Y5Te (P4/mmm)

The starting structure is a calculated one from the Alexandria database (agm003198826).

The geometry is from r2SCAN (our DFT code, 500 eV cutoff) under symmetry constraints. Values from PBEsol (our DFT code) follow a separate relaxation.

Computing times, on virtual CPUs of a shared AMD EPYC server
Method | k-points | One run
r2SCAN (our DFT code) | 9×9×3 | 36 s on 1 CPU
PBEsol (our DFT code) | 9×9×3 | 29 s on 1 CPU
LAK (VASP) | 9×9×3 | not given
HSE06 (our DFT code) | 7×7×3 | 41 s on 4 CPUs
HISS (our DFT code) | 7×7×3 | 47 s on 4 CPUs
One run is the wall time to compute the 6-atom cell from scratch, at fixed geometry with those k-points, plus any analysis of its bands, orbitals and charges, which differs between methods.

The plasma energy is the unscreened one, from the bands' slopes on the Fermi surface, which was sampled on a fine grid of its own, and not on the k-mesh. It is not the plasmon's energy, which is shifted by transitions between bands. Among metals that have been measured, Drude fits to optical data mostly come within 10% of such values for simple and noble metals. They are up to about 40% lower for transition metals and their compounds, and lower still for strongly correlated ones. The mean over directions is a root mean square. The product ρλ of resistivity and mean free path follows from the Fermi surface alone, which was sampled on a fine grid of its own, and not on the k-mesh. It assumes one mean free path λ for all electrons, and gives neither ρ nor λ by itself. The smaller it is, the less resistivity a thin film's or wire's surfaces add. As a guide to real films it is rough: among metals that have been measured, fits to resistivity against thickness match it for some, and are larger for most, at times tenfold. The mean over directions is a harmonic one.

Property | Method and value
Formation energy (eV/atom) | r2SCAN gives −0.422, PBEsol gives −0.389
Volume per atom (Å³) | r2SCAN gives 31.05, PBEsol gives 29.38
Drude plasma energy (mean over directions), in eV | r2SCAN gives 2.47, PBEsol gives 2.61
Resistivity times mean free path, ρλ (mean over directions), in 10⁻¹⁶ Ω m² | r2SCAN gives 19.3, PBEsol gives 17.0

It has no band gap in r2SCAN, and the states at the Fermi level are mainly Y d. It has none in HSE06 or HISS either.

At 0 K, PBEsol finds an imaginary vibration in a supercell of 192 atoms, which may only come from too few k-points.

The crystal is tetragonal, P4/mmm (No. 123), with a = 3.874 Å, c = 12.412 Å. Its sites are Y 1a (0, 0, 0), 2g (0, 0, 0.3596), 2h (1/2, 1/2, 0.1864); Te 1d (1/2, 1/2, 1/2).